Sb4AsPTeS3 (Cm)

This crystal was modelled from Sb2AsS2 (C2/m) by replacing 25% of the S by Te in an ordered pattern, then replacing 50% of the As by P in an ordered pattern.

Method
We optimised the atoms and lattice with plane-wave HSE06+D3 in VASP, keeping the symmetry. We then ran r2SCAN+D4 (VASP) and MS-B86bl (VASP) on the result. For comparison we relaxed it with r2SCAN+D3(BJ) (VASP).

Computing times, on virtual CPUs of a shared Intel Xeon server
Method | k-points | One run
HSE06+D3 (VASP) | 5×5×2 | 18 min on 16 CPUs
r2SCAN+D3(BJ) (VASP) | 9×9×3 | 4.5 min on 4 CPUs
r2SCAN+D4 (VASP) | 9×9×3 | 12 min on 1 CPU
MS-B86bl (VASP) | 9×9×3 | 8.2 min on 2 CPUs
One run is the wall time to compute the 10-atom cell from scratch, at fixed geometry with those k-points, plus any analysis of its bands, orbitals and charges, which differs between methods. Semilocal runs correct the energies, forces and stresses of HSE06+D3 (VASP) for a coarse k-mesh, and a single run's time leaves them out.

Spin-orbit coupling is left out of the properties listed below, though the crystal holds Sb and Te. The formation energy's elemental references include orthorhombic P and the S8 molecule. HSE06+D3 (VASP): In tests on layered crystals, this functional mostly had a layer's own lattice within 1%, but put the layers 2 to 3% too far apart. MS-B86bl is a meta-GGA “made simple”, meant for molecules on metals. MS-B86bl typically makes a semiconductor's gap 0.8 eV too narrow. The HSE06+D3 k-mesh is coarse, which can put its gap about 0.05 eV off.

Structure
The crystal is monoclinic (Cm). Its primitive cell in POSCAR format:
Sb4AsPTeS3
1.0
1.9813 -5.451 0.003
-1.9813 -5.451 0.003
0 5.9289 -11.7039
Te S P As Sb
1 3 1 1 4
Direct
0.2235 0.2235 0.7337
0.7899 0.7899 0.2618
0.4042 0.4042 0.0916
0.608 0.608 0.935
0.3937 0.3937 0.5018
0.5931 0.5931 0.4802
0.0415 0.0415 0.3268
0.9339 0.9339 0.6426
0.1902 0.1902 0.105
0.822 0.822 0.9214

Properties
Property | Method and value
Band gap (eV) | HSE06+D3 gives 0.59, r2SCAN+D3(BJ) gives 0.33, r2SCAN+D4 gives 0.34, MS-B86bl gives 0.24
Formation energy (eV/atom) | r2SCAN+D3(BJ) gives −0.183
Volume per atom (Å³) | HSE06+D3 gives 25.27, r2SCAN+D3(BJ) gives 25.57
Harmonic-mean electron mass (m_e) | r2SCAN+D3(BJ) gives 0.152
Harmonic-mean hole mass (m_e) | r2SCAN+D3(BJ) gives 0.21

Stability
Its HSE06+D3 energy of mixing from Sb4As2TeS3 and Sb4P2TeS3 in the Cm structure is +6 meV/atom.